Crystal record: V3C2Si (P63/mmc)

V3C2Si was modelled from Ti3C2Si (P63/mmc) by replacing Ti by V.

How was it computed?
The geometry is from r2SCAN (our DFT code, 500 eV cutoff) under symmetry constraints. Values from the hybrid HSE06 (our DFT code) follow a separate relaxation.

Computing times, on virtual CPUs of a shared AMD EPYC server
Method | k-points | One run
r2SCAN (our DFT code) | 13×13×2 | 42 s on 1 CPU
r2SCAN+SOC (our DFT code) | 13×13×2 | 76 s on 1 CPU
HSE06 (our DFT code) | 12×12×2 | 35 s on 6 CPUs
One run is the wall time to compute the 12-atom cell from scratch, at fixed geometry with those k-points, plus any analysis of its bands, orbitals and charges, which differs between methods.

The formation energy's elemental references include diamond-cubic C. The resistivity is only the part that phonons cause in a perfect, ordered crystal, by the Boltzmann equation with harmonic phonons and no thermal expansion. In tests, half of 74 compounds measured 1.1 to 2 times r2SCAN's value, or 1.2 to 2.1 times PBEsol's, in part from their defects. A quarter measured more, carbides often several times as much, and a few about a third less than was computed. With a mean free path under about 3 nm a real metal's resistivity begins to saturate. That is left out, and may be why PBEsol puts titanium's and vanadium's about 25% high. Vanadium's is 60% high in r2SCAN, which makes its coupling too strong. The mean over directions is the inverse of the mean conductivity, and is near a polycrystal's value. HSE06 tends to make a metal's bands too wide and its moments too large, so a GGA is often nearer to measurement.

Where are the atoms?
data_V3C2Si
_symmetry_space_group_name_H-M 'P63/mmc'
_symmetry_Int_Tables_number 194
_cell_length_a 2.922
_cell_length_b 2.922
_cell_length_c 16.959
_cell_angle_alpha 90
_cell_angle_beta 90
_cell_angle_gamma 120
loop_
_atom_site_label
_atom_site_fract_x
_atom_site_fract_y
_atom_site_fract_z
C1 0.6667 0.3333 0.0722
Si1 0 0 0.25
V1 0 0 0
V2 0.3333 0.6667 0.1361

What does the calculation predict?
Method | Formation energy (eV/atom) | Volume per atom (Å³) | Resistivity from phonons at 300 K (mean over directions), in μΩ cm
r2SCAN | −0.605 | 10.45 | 40.6
HSE06 | −0.623 | 10.21 | n/a

It has no band gap in r2SCAN, and the states at the Fermi level are mainly V d. It has none in HSE06 either. VdW-DF2 in the program VASP disagrees on the formation energy, giving −0.415 eV/atom.

What is known of its stability?
At 0 K, r2SCAN finds no imaginary vibration in a supercell of 600 atoms.